Relaxed structures: Nb4AgSnC2

Films of Nb4AgSnC2 with (11-20) faces were cut to different thicknesses. Each has the bulk's composition, and bare surfaces. The in-plane lattice was held at the bulk's, and all atoms relaxed.

Nb4AgSnC2 (P-6m2), relaxed in r2SCAN:
{"group": "P-6m2", "cell": {"a": 3.198, "c": 14.035}, "sites": [["Ag", "1a", 0, 0, 0], ["C", "2i", "2/3", "1/3", 0.2473], ["Nb", "2g", 0, 0, 0.3327], ["Nb", "2h", "1/3", "2/3", 0.1667], ["Sn", "1d", "1/3", "2/3", 0.5]]}

Nb4AgSnC2 (P-6m2), relaxed in PBEsol:
{"group": "P-6m2", "cell": {"a": 3.172, "c": 13.928}, "sites": [["Ag", "1a", 0, 0, 0], ["C", "2i", "2/3", "1/3", 0.2467], ["Nb", "2g", 0, 0, 0.3321], ["Nb", "2h", "1/3", "2/3", 0.1654], ["Sn", "1d", "1/3", "2/3", 0.5]]}

Nb4AgSnC2 (P-6m2), relaxed in r2SCAN+D3(BJ):
{"group": "P-6m2", "cell": {"a": 3.182, "c": 13.961}, "sites": [["Ag", "1a", 0, 0, 0], ["C", "2i", "2/3", "1/3", 0.247], ["Nb", "2g", 0, 0, 0.333], ["Nb", "2h", "1/3", "2/3", 0.1658], ["Sn", "1d", "1/3", "2/3", 0.5]]}

The (11-20) surface of Nb4AgSnC2 (P-6m2), 4.8 Å film, relaxed in r2SCAN:
24
Lattice="14.0353 0 0 0 5.5398 0 0 0 16.1723" pbc="T T F"
Sn 7.018 1.224 6.078
Nb 4.642 2.832 6.531
Nb 9.393 2.832 6.531
C 3.649 4.64 6.568
C 10.386 4.64 6.568
Nb 2.566 0.823 6.651
Nb 11.469 0.823 6.651
Ag 0 2.467 6.733
Nb 4.959 0.062 8.086
Nb 9.076 0.062 8.086
C 3.652 1.892 8.086
C 10.383 1.892 8.086
Sn 7.018 3.521 8.086
Nb 2.395 3.787 8.086
Nb 11.641 3.787 8.086
Ag 0 5.375 8.086
Ag 0 2.467 9.439
Nb 2.566 0.823 9.521
Nb 11.469 0.823 9.521
Nb 4.642 2.832 9.641
Nb 9.393 2.832 9.641
C 3.649 4.64 9.604
C 10.386 4.64 9.604
Sn 7.018 1.224 10.094

The (11-20) surface of Nb4AgSnC2 (P-6m2), 4.8 Å film, relaxed in PBEsol:
24
Lattice="13.9279 0 0 0 5.4944 0 0 0 16.1723" pbc="T T F"
Sn 6.964 1.155 6.141
Nb 4.618 2.809 6.548
Nb 9.31 2.809 6.548
C 3.606 4.605 6.577
C 10.322 4.605 6.577
Nb 2.507 0.82 6.669
Nb 11.421 0.82 6.669
Ag 0 2.493 6.743
Nb 4.889 0.068 8.086
Nb 9.039 0.068 8.086
C 3.61 1.877 8.086
C 10.318 1.877 8.086
Sn 6.964 3.517 8.086
Nb 2.372 3.739 8.086
Nb 11.556 3.739 8.086
Ag 0 5.325 8.086
Ag 0 2.493 9.429
Nb 2.507 0.82 9.503
Nb 11.421 0.82 9.503
Nb 4.618 2.809 9.624
Nb 9.31 2.809 9.624
C 3.606 4.605 9.595
C 10.322 4.605 9.595
Sn 6.964 1.155 10.031

The (11-20) surface of Nb4AgSnC2 (P-6m2), 4.8 Å film, relaxed in r2SCAN+D3(BJ):
24
Lattice="13.9607 0 0 0 5.5112 0 0 0 16.1723" pbc="T T F"
Sn 6.98 1.196 6.073
Nb 4.616 2.812 6.529
Nb 9.345 2.812 6.529
Nb 2.535 0.82 6.649
Nb 11.426 0.82 6.649
C 3.623 4.616 6.567
C 10.337 4.616 6.567
Ag 0 2.488 6.723
Nb 4.933 0.061 8.086
Nb 9.028 0.061 8.086
C 3.623 1.879 8.086
C 10.337 1.879 8.086
Sn 6.98 3.488 8.086
Nb 2.369 3.766 8.086
Nb 11.592 3.766 8.086
Ag 0 5.364 8.086
Ag 0 2.488 9.45
Nb 2.535 0.82 9.524
Nb 11.426 0.82 9.524
Nb 4.616 2.812 9.644
Nb 9.345 2.812 9.644
C 3.623 4.616 9.606
C 10.337 4.616 9.606
Sn 6.98 1.196 10.099

The (11-20) surface of Nb4AgSnC2 (P-6m2), 6.3 Å film, relaxed in r2SCAN:
32
Lattice="14.0353 0 0 0 5.5398 0 0 0 17.7585" pbc="T T F"
Sn 7.018 1.207 6.103
Nb 4.607 2.856 6.499
Nb 9.428 2.856 6.499
Nb 2.52 0.859 6.635
Nb 11.516 0.859 6.635
C 3.52 4.609 6.572
C 10.516 4.609 6.572
Ag 0 2.354 7.422
Ag 0 5.199 7.562
Sn 7.018 3.701 7.836
Nb 4.84 0.061 8.03
Nb 9.195 0.061 8.03
C 3.68 1.948 8.113
C 10.355 1.948 8.113
Nb 2.424 3.749 8.216
Nb 11.611 3.749 8.216
Nb 2.424 0.979 9.543
Nb 11.611 0.979 9.543
C 3.68 4.718 9.646
C 10.355 4.718 9.646
Nb 4.84 2.831 9.729
Nb 9.195 2.831 9.729
Sn 7.018 0.931 9.923
Ag 0 2.429 10.196
Ag 0 5.124 10.336
Nb 2.52 3.628 11.123
Nb 11.516 3.628 11.123
C 3.52 1.839 11.186
C 10.516 1.839 11.186
Nb 4.607 0.086 11.26
Nb 9.428 0.086 11.26
Sn 7.018 3.977 11.655

The (11-20) surface of Nb4AgSnC2 (P-6m2), 6.3 Å film, relaxed in PBEsol:
32
Lattice="13.9279 0 0 0 5.4944 0 0 0 17.7585" pbc="T T F"
Sn 6.964 1.148 6.198
Nb 4.581 2.837 6.537
Nb 9.347 2.837 6.537
Nb 2.475 0.858 6.64
Nb 11.453 0.858 6.64
C 3.481 4.579 6.584
C 10.447 4.579 6.584
Ag 0 2.357 7.391
Ag 0 5.181 7.603
Sn 6.964 3.687 7.864
Nb 4.776 0.054 8.059
Nb 9.152 0.054 8.059
C 3.611 1.916 8.111
C 10.317 1.916 8.111
Nb 2.377 3.717 8.207
Nb 11.551 3.717 8.207
Nb 2.377 0.97 9.551
Nb 11.551 0.97 9.551
C 3.611 4.663 9.647
C 10.317 4.663 9.647
Nb 4.776 2.801 9.699
Nb 9.152 2.801 9.699
Sn 6.964 0.939 9.895
Ag 0 2.434 10.155
Ag 0 5.104 10.368
Nb 2.475 3.605 11.118
Nb 11.453 3.605 11.118
Nb 4.581 0.089 11.222
Nb 9.347 0.089 11.222
C 3.481 1.832 11.175
C 10.447 1.832 11.175
Sn 6.964 3.895 11.561

The (11-20) surface of Nb4AgSnC2 (P-6m2), 6.3 Å film, relaxed in r2SCAN+D3(BJ):
32
Lattice="13.9607 0 0 0 5.5112 0 0 0 17.7585" pbc="T T F"
Sn 6.98 1.184 6.097
Nb 4.582 2.838 6.493
Nb 9.378 2.838 6.493
Nb 2.496 0.862 6.629
Nb 11.464 0.862 6.629
C 3.5 4.591 6.573
C 10.461 4.591 6.573
Ag 0 2.351 7.413
Ag 0 5.179 7.574
Sn 6.98 3.669 7.835
Nb 4.821 0.062 8.033
Nb 9.14 0.062 8.033
C 3.658 1.935 8.112
C 10.302 1.935 8.112
Nb 2.405 3.729 8.213
Nb 11.556 3.729 8.213
Nb 2.405 0.974 9.546
Nb 11.556 0.974 9.546
C 3.658 4.691 9.647
C 10.302 4.691 9.647
Nb 4.821 2.817 9.725
Nb 9.14 2.817 9.725
Sn 6.98 0.914 9.924
Ag 0 2.424 10.184
Ag 0 5.106 10.346
Nb 2.496 3.617 11.13
Nb 11.464 3.617 11.13
C 3.5 1.835 11.185
C 10.461 1.835 11.185
Nb 4.582 0.082 11.266
Nb 9.378 0.082 11.266
Sn 6.98 3.94 11.662

The (11-20) surface of Nb4AgSnC2 (P-6m2), 7.9 Å film, relaxed in r2SCAN:
40
Lattice="14.0353 0 0 0 5.5398 0 0 0 19.3446" pbc="T T F"
Sn 7.018 1.159 6.094
Nb 4.576 2.816 6.514
Nb 9.459 2.816 6.514
C 3.465 4.564 6.54
C 10.57 4.564 6.54
Nb 2.465 0.812 6.633
Nb 11.57 0.812 6.633
Ag 0 2.447 6.972
Sn 7.018 3.714 7.753
Nb 4.79 0.049 8.005
Nb 9.245 0.049 8.005
C 3.569 1.908 8.099
C 10.467 1.908 8.099
Nb 2.363 3.745 8.15
Nb 11.673 3.745 8.15
Ag 0 5.411 8.198
Nb 2.491 0.95 9.672
Nb 11.544 0.95 9.672
Sn 7.018 0.993 9.672
Ag 0 2.666 9.672
Nb 4.752 2.81 9.672
Nb 9.283 2.81 9.672
C 3.639 4.67 9.672
C 10.396 4.67 9.672
Ag 0 5.411 11.146
C 3.569 1.908 11.246
C 10.467 1.908 11.246
Nb 2.363 3.745 11.194
Nb 11.673 3.745 11.194
Nb 4.79 0.049 11.34
Nb 9.245 0.049 11.34
Sn 7.018 3.714 11.592
Ag 0 2.447 12.373
Nb 2.465 0.812 12.711
Nb 11.57 0.812 12.711
Nb 4.576 2.816 12.831
Nb 9.459 2.816 12.831
C 3.465 4.564 12.805
C 10.57 4.564 12.805
Sn 7.018 1.159 13.251

The (11-20) surface of Nb4AgSnC2 (P-6m2), 7.9 Å film, relaxed in PBEsol:
40
Lattice="13.9279 0 0 0 5.4944 0 0 0 19.3446" pbc="T T F"
Sn 6.964 1.109 6.191
Nb 4.553 2.798 6.557
Nb 9.375 2.798 6.557
C 3.439 4.539 6.56
C 10.489 4.539 6.56
Nb 2.419 0.81 6.651
Nb 11.509 0.81 6.651
Ag 0 2.452 6.979
Sn 6.964 3.69 7.807
Nb 4.73 0.043 8.04
Nb 9.198 0.043 8.04
C 3.519 1.879 8.107
C 10.409 1.879 8.107
Nb 2.325 3.706 8.148
Nb 11.603 3.706 8.148
Ag 0 5.386 8.199
Nb 2.428 0.943 9.672
Nb 11.5 0.943 9.672
Sn 6.964 0.987 9.672
Ag 0 2.664 9.672
Nb 4.692 2.785 9.672
Nb 9.236 2.785 9.672
C 3.567 4.625 9.672
C 10.361 4.625 9.672
Ag 0 5.386 11.146
C 3.519 1.879 11.237
C 10.409 1.879 11.237
Nb 2.325 3.706 11.196
Nb 11.603 3.706 11.196
Nb 4.73 0.043 11.305
Nb 9.198 0.043 11.305
Sn 6.964 3.69 11.538
Ag 0 2.452 12.366
Nb 2.419 0.81 12.694
Nb 11.509 0.81 12.694
Nb 4.553 2.798 12.788
Nb 9.375 2.798 12.788
C 3.439 4.539 12.784
C 10.489 4.539 12.784
Sn 6.964 1.109 13.153

The (11-20) surface of Nb4AgSnC2 (P-6m2), 7.9 Å film, relaxed in r2SCAN+D3(BJ):
40
Lattice="13.9607 0 0 0 5.5112 0 0 0 19.3446" pbc="T T F"
Sn 6.98 1.139 6.091
Nb 4.552 2.8 6.51
Nb 9.409 2.8 6.51
C 3.441 4.546 6.541
C 10.52 4.546 6.541
Nb 2.434 0.813 6.633
Nb 11.526 0.813 6.633
Ag 0 2.459 6.966
Sn 6.98 3.681 7.762
Nb 4.767 0.048 8.006
Nb 9.194 0.048 8.006
C 3.549 1.895 8.098
C 10.412 1.895 8.098
Nb 2.344 3.724 8.152
Nb 11.617 3.724 8.152
Ag 0 5.395 8.208
Nb 2.471 0.946 9.672
Nb 11.49 0.946 9.672
Sn 6.98 0.971 9.672
Ag 0 2.646 9.672
Nb 4.735 2.794 9.672
Nb 9.226 2.794 9.672
C 3.62 4.646 9.672
C 10.341 4.646 9.672
Ag 0 5.395 11.137
C 3.549 1.895 11.247
C 10.412 1.895 11.247
Nb 2.344 3.724 11.192
Nb 11.617 3.724 11.192
Nb 4.767 0.048 11.339
Nb 9.194 0.048 11.339
Sn 6.98 3.681 11.582
Ag 0 2.459 12.378
Nb 2.434 0.813 12.712
Nb 11.526 0.813 12.712
Nb 4.552 2.8 12.834
Nb 9.409 2.8 12.834
C 3.441 4.546 12.804
C 10.52 4.546 12.804
Sn 6.98 1.139 13.254
